Tetragonal ZrZnSn2 from first principles

ZrZnSn2 was modelled from HfZnAl2 (P4/mmm) by replacing Hf by Zr, then replacing Al by Sn.

r2SCAN: meta-GGA DFT (our DFT code), gave the structure
HSE06: hybrid DFT (our DFT code), relaxed for itself
PBEsol: plane-wave DFT (our DFT code), relaxed for itself
PET-OMat-S: machine-learned potential, relaxed for itself

Computing times, on virtual CPUs of a shared AMD EPYC server
Method | k-points | One run
r2SCAN (our DFT code) | 10×10×10 | 46 s on 1 CPU
r2SCAN (GPAW) | 10×10×10 | not given
PBEsol (our DFT code) | 10×10×10 | 28 s on 1 CPU
r2SCAN+SOC (our DFT code) | 10×10×10 | 1.7 min on 1 CPU
OFR2 (VASP) | 10×10×10 | not given
HSE06 (our DFT code) | 8×8×8 | 43 s on 4 CPUs
PET-OMat-S | n/a | under 1 s on 1 CPU
One run is the wall time to compute the 4-atom cell from scratch, at fixed geometry with those k-points, plus any analysis of its bands, orbitals and charges, which differs between methods.

A machine-learned potential finds that this structure, once disturbed, distorts and gains at least 29 meV per atom. HSE06 tends to make a metal's bands too wide and its moments too large, so a GGA is often nearer to measurement. The density of states is a broadened average over interpolated bands, and can be 20% or more from the value at the Fermi level itself.

Tetragonal, P4/mmm (No. 123), with a = 4.500 Å, c = 4.166 Å
Sn 2e (0, 1/2, 1/2)
Zn 1c (1/2, 1/2, 0)
Zr 1a (0, 0, 0)

At 0 K, r2SCAN finds no imaginary vibration at the zone centre, though local-orbital PBEsol in the program CP2K finds it unstable, with imaginary vibration at the zone centre (down to 84i cm⁻¹).

Property | Method and value
Formation energy (eV/atom) | r2SCAN gives −0.155, HSE06 gives −0.189, PBEsol gives −0.243, PET-OMat-S gives −0.194
Volume per atom (Å³) | r2SCAN gives 21.09, HSE06 gives 21.11, PBEsol gives 20.55, PET-OMat-S gives 21.51
Bulk modulus (GPa) | HSE06 gives 86, PBEsol gives 90, PET-OMat-S gives 76
Density of states at E_F (states/eV per atom) | r2SCAN gives 0.50, HSE06 gives 0.46, PBEsol gives 0.56
Shear modulus (GPa) | HSE06 gives 18, PBEsol gives 20, PET-OMat-S gives 14
Highest phonon at Γ (cm⁻¹) | r2SCAN gives 181, HSE06 gives 184, PBEsol gives 186, PET-OMat-S gives 176

It has no band gap in r2SCAN, and the states at the Fermi level are mainly Zr d and Sn p. It has none in HSE06 either.